Relaxed structures: CdZnO2

In CdZnO2, one Cd atom in 9 (site 1 of 3) was replaced by Cu or Ga. All runs used one cell of 36 atoms, in which the atoms and the lattice relaxed.

CdZnO2 (P3m1), relaxed in PBE (VASP):
{"group": "P3m1", "cell": {"a": 3.445, "c": 17.089}, "sites": [["Cd", "1a", 0, 0, 0.8474], ["Cd", "1b", "1/3", "2/3", 0.3306], ["Cd", "1b", "1/3", "2/3", 0.6641], ["O", "1a", 0, 0, 0.2772], ["O", "1a", 0, 0, 0.6106], ["O", "1a", 0, 0, 0.9784], ["O", "1b", "1/3", "2/3", 0.1285], ["O", "1b", "1/3", "2/3", 0.4614], ["O", "1b", "1/3", "2/3", 0.7933], ["Zn", "1a", 0, 0, 0.1617], ["Zn", "1a", 0, 0, 0.4953], ["Zn", "1b", "1/3", "2/3", 0.0121]]}

CdZnO2 (P3m1), relaxed in LAK (VASP):
{"group": "P3m1", "cell": {"a": 3.449, "c": 17.046}, "sites": [["Cd", "1a", 0, 0, 0.8471], ["Cd", "1b", "1/3", "2/3", 0.33], ["Cd", "1b", "1/3", "2/3", 0.6634], ["O", "1a", 0, 0, 0.2772], ["O", "1a", 0, 0, 0.6106], ["O", "1a", 0, 0, 0.9788], ["O", "1b", "1/3", "2/3", 0.1285], ["O", "1b", "1/3", "2/3", 0.4617], ["O", "1b", "1/3", "2/3", 0.7936], ["Zn", "1a", 0, 0, 0.162], ["Zn", "1a", 0, 0, 0.4954], ["Zn", "1b", "1/3", "2/3", 0.0122]]}

Cu substituting for Cd (site 1 of 3) in CdZnO2 (P3m1), 1 in 9, spin-polarized, relaxed in PBE (VASP):
{"group": "P31m", "cell": {"a": 5.926, "c": 16.97}, "sites": [["Cd", "1a", 0, 0, 0.6658], ["Cd", "2b", "1/3", "2/3", 0.3286], ["Cd", "2b", "1/3", "2/3", 0.6605], ["Cd", "3c", 0, 0.3371, 0.8479], ["Cu", "1a", 0, 0, 0.3307], ["O", "1a", 0, 0, 0.1281], ["O", "1a", 0, 0, 0.4505], ["O", "1a", 0, 0, 0.7955], ["O", "2b", "1/3", "2/3", 0.1338], ["O", "2b", "1/3", "2/3", 0.4589], ["O", "2b", "1/3", "2/3", 0.7912], ["O", "3c", 0, 0.3023, 0.2824], ["O", "3c", 0, 0.3287, 0.6073], ["O", "3c", 0, 0.3356, 0.9803], ["Zn", "1a", 0, 0, 0.0112], ["Zn", "2b", "1/3", "2/3", 0.0155], ["Zn", "3c", 0, 0.3266, 0.1652], ["Zn", "3c", 0, 0.3285, 0.4914]]}

Ga substituting for Cd (site 1 of 3) in CdZnO2 (P3m1), 1 in 9, relaxed in PBE (VASP):
{"group": "P31m", "cell": {"a": 5.958, "c": 16.823}, "sites": [["Cd", "1a", 0, 0, 0.6675], ["Cd", "2b", "1/3", "2/3", 0.3266], ["Cd", "2b", "1/3", "2/3", 0.6604], ["Cd", "3c", 0, 0.3384, 0.8486], ["Ga", "1a", 0, 0, 0.3272], ["O", "1a", 0, 0, 0.1304], ["O", "1a", 0, 0, 0.4406], ["O", "1a", 0, 0, 0.7976], ["O", "2b", "1/3", "2/3", 0.1382], ["O", "2b", "1/3", "2/3", 0.4572], ["O", "2b", "1/3", "2/3", 0.7915], ["O", "3c", 0, 0.293, 0.2846], ["O", "3c", 0, 0.3263, 0.6061], ["O", "3c", 0, 0.3361, 0.9842], ["Zn", "1a", 0, 0, 0.0104], ["Zn", "2b", "1/3", "2/3", 0.0154], ["Zn", "3c", 0, 0.3267, 0.1623], ["Zn", "3c", 0, 0.335, 0.4908]]}

Ga substituting for Cd (site 1 of 3) in CdZnO2 (P3m1), 1 in 9, relaxed in LAK (VASP):
{"group": "P31m", "cell": {"a": 5.967, "c": 16.761}, "sites": [["Cd", "1a", 0, 0, 0.6661], ["Cd", "2b", "1/3", "2/3", 0.3244], ["Cd", "2b", "1/3", "2/3", 0.6604], ["Cd", "3c", 0, 0.3374, 0.849], ["Ga", "1a", 0, 0, 0.327], ["O", "1a", 0, 0, 0.1312], ["O", "1a", 0, 0, 0.4403], ["O", "1a", 0, 0, 0.7974], ["O", "2b", "1/3", "2/3", 0.1392], ["O", "2b", "1/3", "2/3", 0.4561], ["O", "2b", "1/3", "2/3", 0.7923], ["O", "3c", 0, 0.2912, 0.2845], ["O", "3c", 0, 0.3275, 0.6055], ["O", "3c", 0, 0.3361, 0.9861], ["Zn", "1a", 0, 0, 0.0114], ["Zn", "2b", "1/3", "2/3", 0.0158], ["Zn", "3c", 0, 0.3264, 0.1621], ["Zn", "3c", 0, 0.3377, 0.4902]]}
